Mn3CuPtNi7 (Pmmm)

Mn3CuPtNi7 was modelled from Fe3CoPtNi7 (Pmmm; itself made from Ni3Fe by substitution) by replacing Co by Cu, then replacing Fe by Mn.

How was it computed?
PBEsol: plane-wave DFT (our DFT code), gave the structure
HSE06: hybrid DFT (our DFT code), relaxed for itself
PET-OMat-S: machine-learned potential, relaxed for itself

Computing times, on virtual CPUs of a shared AMD EPYC server
Method | k-points | One run
PBEsol (our DFT code) | 10×10×3 | 2 min on 1 CPU
r2SCAN (VASP) | 10×10×3 | not given
HSE06 (our DFT code) | 10×10×3 | 1.7 min on 16 CPUs
PET-OMat-S | n/a | under 1 s on 1 CPU
PBEsol+DMFT (w2dynamics) | 10×10×4 | not given
One run is the wall time to compute the 12-atom cell from scratch, at fixed geometry with those k-points, plus any analysis of its bands, orbitals and charges, which differs between methods. DMFT's k-points and times are for primitive cells, which can have fewer atoms, and one run covers its bands and all the iterations of its loop.

The formation energy's elemental references include antiferromagnetic fcc Mn. HSE06 tends to make a metal's bands too wide and its moments too large, so a GGA is often nearer to measurement. Bulk Mn3CuPtNi7 was computed with parallel spins. At its relaxed geometry under PBEsol, the lower of two antiparallel starts ends within 15 meV per magnetic atom, so the true order is left open.

Where are the atoms?
The crystal is orthorhombic (Pmmm). Its primitive cell in fractional coordinates:
a, b, c = 3.59, 3.54, 10.701 Å; α, β, γ = 90°, 90°, 90°
Mn 0 0 0
Mn 0 0 0.6797
Mn 0 0 0.3203
Cu 0.5 0 0.5
Ni 0 0.5 0.8391
Ni 0.5 0 0.8395
Ni 0.5 0.5 0
Ni 0.5 0.5 0.6774
Ni 0 0.5 0.1609
Ni 0.5 0 0.1605
Ni 0.5 0.5 0.3226
Pt 0 0.5 0.5

What is known of its stability?
At 0 K, PBEsol finds no imaginary vibration at the zone centre.

What does the calculation predict?
Method | Formation energy (eV/atom) | Spin moment per atom (μB) | Volume per atom (Å³) | Bulk modulus (GPa)
PBEsol | −0.104 | 1.12 | 11.33 | 202
HSE06 | n/a | 1.45 | n/a | n/a
PET-OMat-S | −0.153 | n/a | 11.83 | 167

It has no band gap in PBEsol, and the states at the Fermi level are mainly Ni d and Mn d. It has none in HSE06 either. Dynamical mean-field theory (PBEsol+DMFT in w2dynamics; U = 6 eV and J = 0.76 eV on Mn d; U = 8.5 eV and J = 0.93 eV on Ni d) describes the paramagnet at 600 K. Such results depend on U and J. The paramagnet is a bad metal, in which d electrons of Mn scatter too strongly to form quasiparticles, so it has no mass enhancement. It has unscreened d moments of up to 3.5 μB.